GdRhIn4 (Pmma)

The starting structure is that of CaRhIn4 (Pmma), with Ca replaced by Gd.

VASP relaxed the atoms and the lattice in PBE+U, with PBE PAW potentials (Rh_pv, In_d, Gd), a 520 eV cutoff, Gaussian smearing of 0.1 eV, U = 6 eV on Gd f and 6×3×2 k-points along the computed cell's own vectors. The spins are collinear and spin–orbit coupling is left out, so no moment has an orbital part. An atom's moment is the part within a sphere round it, so the atoms' moments needn't add up to the cell's. In a test, a search of spin orders like the one below ended with antiparallel spins for three in four known antiferromagnets, and with parallel ones for seven in eight ferromagnets.

Computing times, on virtual CPUs of a shared Intel Xeon server
Method | k-points | Work | Runs | Total CPU time
PBE+U (VASP) | 6×3×2 | 1 cell of 24 atoms, relaxed | 9 | 34 h
A total includes any relaxation, mostly from another method's geometry, and further runs for band edges, spin states, other properties or references, whose cells and meshes can differ.

The PBE+U formation energy is against the pure elements, each relaxed by the same method, and has no fitted corrections. In a test on known compounds, such values lay typically 0.05 eV per atom from measured enthalpies, and over 0.18 in one case of ten. It doesn't show whether the crystal is stable against other compounds.

The crystal is orthorhombic (Pmma). Its 24-atom cell in fractional coordinates:
a, b, c = 4.381, 8.559, 14.856 Å; α, β, γ = 90°, 90°, 90°
Rh 0 0.75 0.6031
Rh 0 0.25 0.8969
Rh 0 0.75 0.1031
Rh 0 0.25 0.3969
In 0 0 0
In 0 0.5 0
In 0.5 0.75 0.9682
In 0.5 0.25 0.5318
In 0.5 0.9366 0.6588
In 0.5 0.0634 0.8412
In 0.5 0.5634 0.6588
In 0.5 0.4366 0.8412
In 0 0 0.5
In 0 0.5 0.5
In 0.5 0.75 0.4682
In 0.5 0.25 0.0318
In 0.5 0.9366 0.1588
In 0.5 0.0634 0.3412
In 0.5 0.5634 0.1588
In 0.5 0.4366 0.3412
Gd 0 0.75 0.8042
Gd 0 0.25 0.6958
Gd 0 0.75 0.3042
Gd 0 0.25 0.1958

Spin moments in μB, in the same order of atoms:
PBE+U: −0.02 −0.02 0.02 0.02 0.00 0.00 −0.01 −0.01 0.00 0.00 0.00 0.00 0.00 0.00 0.01 0.01 0.00 0.00 0.00 0.00 6.97 6.97 −6.97 −6.97

Property | Method and value
Net spin moment of the 24-atom cell | PBE+U gives 0.00 μB
Formation energy | PBE+U gives −0.390 eV/atom
Volume | PBE+U gives 23.21 Å³ per atom

In PBE+U the state given has antiparallel spins that cancel, and no gap or one of under 0.1 eV. Its spins started with sizes of 7 μB on Gd. The cell was doubled to hold this order. The crystal was first relaxed from a start with parallel spins, and two other patterns of signs were then tried at that geometry. The lower lay 6 meV per atom of Gd below the first state, so it was relaxed in its turn and is the one given. The first had parallel spins, with a net moment of 28.85 μB for this cell. So small a difference leaves the true order open. The relaxation kept the symmetry of the atoms and their starting spins. Any distortions of under 0.02 Å were then averaged out.